K2MgSnF6 (C2/m)

K2MgSnF6 was derived from K2MgFeF6 (C2/m; itself made from NaFeF3 by substitution) by replacing Fe by Sn.

Method
The geometry is from PBE (420 eV cutoff) under symmetry constraints. Single-point runs followed with the hybrid HSE06. Values from the machine-learned potential PET-OMat-S+D3(BJ) follow a separate relaxation.

Computing times, on virtual CPUs of a shared Intel Xeon (Granite Rapids) server
Method | k-points | One run
PBE | 8×8×3 | 63 s on 1 CPU
r2SCAN+rVV10 | 8×8×3 | 56 s on 1 CPU
HSE06 | 5×5×2 | 5.2 min on 1 CPU
PET-OMat-S+D3(BJ) | n/a | under 1 s on 1 CPU
One run is the wall time to compute the 10-atom cell from scratch, at fixed geometry with those k-points, plus any analysis of its bands, orbitals and charges, which differs between methods.

A machine-learned potential finds that this structure, once disturbed, distorts and gains at least 53 meV per atom. The HSE06 k-mesh misses a band edge, which was reached by a step of 0.36 eV along the PBE bands.

Structure
The crystal is monoclinic (C2/m). Its primitive cell in JSON:
{"lattice_angstrom": [[5.914, -1.6767, 0.0537], [5.914, 1.6767, 0.0537], [0.0744, 0.0, 8.1869]], "species": ["F", "F", "F", "F", "F", "F", "Mg", "K", "K", "Sn"], "fractional": [[0.0658, 0.0658, 0.7751], [0.9342, 0.9342, 0.2249], [0.6428, 0.6428, 0.4448], [0.3572, 0.3572, 0.5552], [0.6071, 0.6071, 0.051], [0.3929, 0.3929, 0.949], [0.0, 0.0, 0.0], [0.7426, 0.7426, 0.765], [0.2574, 0.2574, 0.235], [0.0, 0.0, 0.5]]}

Stability
At 0 K, PBE finds it unstable, with imaginary vibration at the zone centre (down to 68i cm⁻¹).

Properties
Property | PBE | HSE06 | PET-OMat-S+D3(BJ)
Band gap (eV) | 3.06 | 4.04 | n/a
Formation energy (eV/atom) | −2.781 | n/a | n/a
Volume per atom (Å³) | 16.24 | n/a | 15.67
Bulk modulus (GPa) | 41 | n/a | 47

In PBE the gap is nearly direct; the valence edge is mainly Sn s and F p; the conduction edge is mainly Sn p and F p.